Crystal record: Mn2CoGa (P4/mmm)

Mn2CoGa was modelled from Mn2FeGe (P4/mmm) by replacing Ge by Ga, then replacing Fe by Co.

Method
VASP relaxed the cell in PBEsol, with PBE PAW potentials (Mn_pv, Co, Ga_d), a 500 eV cutoff, Gaussian smearing of 0.1 eV. That geometry also served for r2SCAN+SOC (VASP).

Computing times, on virtual CPUs of a shared Intel Xeon server
Method | k-points | One run
PBEsol (VASP) | 10×10×12 | not given
r2SCAN+SOC (VASP) | 10×10×12 | not given
MS2 (VASP) | 10×10×12 | not given
MS-B86bl (VASP) | 10×10×12 | not given
RPA@PBEsol (VASP) | n/a | not given
PBEsol+DMFT (w2dynamics) | 22×16×16 | 10 min on 8 CPUs
One run is the wall time to compute the 4-atom cell from scratch, at fixed geometry with those k-points, plus any analysis of its bands, orbitals and charges, which differs between methods. The RPA's time for a cell covers about twenty starts of its program, on the primitive cell and several k-meshes, which count as one run. DMFT's k-points and times are for primitive cells, which can have fewer atoms, and one run covers its bands and all the iterations of its loop.

The formation energy's elemental references include antiferromagnetic fcc Mn. The anisotropy is the energy with the spins across an axis, as a mean over such directions, less that with them along it. Here that axis is the crystal's main axis of symmetry. It is the spin-orbit part alone, with no dipolar or shape energy, for a perfectly ordered crystal at 0 K, from the magnetic force theorem on a finer k-mesh than the one listed (in the first method, 16×16×21). In tests on 17 metals, PBEsol gave the measured sign for 16, but came within a factor of two for only 10. Bulk Mn2CoGa was computed with parallel spins. At its relaxed geometry under PBEsol, one antiparallel start ends about 55 meV per magnetic atom higher, and no other order was tried.

Structure
data_Mn2CoGa
_symmetry_space_group_name_H-M 'P4/mmm'
_symmetry_Int_Tables_number 123
_cell_length_a 3.967
_cell_length_b 3.967
_cell_length_c 3.095
_cell_angle_alpha 90
_cell_angle_beta 90
_cell_angle_gamma 90
loop_
_atom_site_label
_atom_site_fract_x
_atom_site_fract_y
_atom_site_fract_z
Mn1 0 0.5 0.5
Co1 0 0 0
Ga1 0.5 0.5 0

Stability
At 0 K, PBEsol finds no imaginary vibration at the zone centre. The RPA's numerical error is about 5 meV per atom in a crystal with a clear gap and 15 in one without (40 in a magnetic metal), or at times three times that, so it doesn't resolve smaller differences. Its formation energies count from magnetic elements whose own energies can be 0.1 to 0.2 eV per atom off. In RPA@PBEsol (VASP), at the PBEsol geometry and so with some strain energy, this crystal's formation energy from the elements is −0.151 eV/atom.

Properties
Property | Method and value
Formation energy (eV/atom) | PBEsol gives −0.054
Spin moment per atom (μB) | PBEsol gives 1.85, r2SCAN+SOC gives 2.02
Volume per atom (Å³) | PBEsol gives 12.17
Magnetocrystalline anisotropy (positive for an easy axis), in meV/atom | PBEsol gives 0.051

It has no band gap in PBEsol, and the states at the Fermi level are mainly Mn d and Co d. MS2 in the program VASP disagrees on the formation energy, giving −0.267 eV/atom. MS-B86bl in the program VASP disagrees on the formation energy, giving −0.242 eV/atom. The machine-learned potential SevenNet-l3i5 has no result, as it relaxes the crystal to another structure. Dynamical mean-field theory (PBEsol+DMFT in w2dynamics; U = 7.3 eV and J = 0.88 eV on Co d; U = 6 eV and J = 0.76 eV on Mn d) describes the paramagnet at 600 K. Such results depend on U and J. The paramagnet is a bad metal, in which d electrons of Mn scatter too strongly to form quasiparticles, so it has no mass enhancement. It has unscreened d moments of up to 2.9 μB.

Experiment
A sample of this composition has been made, with a cell that fits F-43m (Li et al., 2012).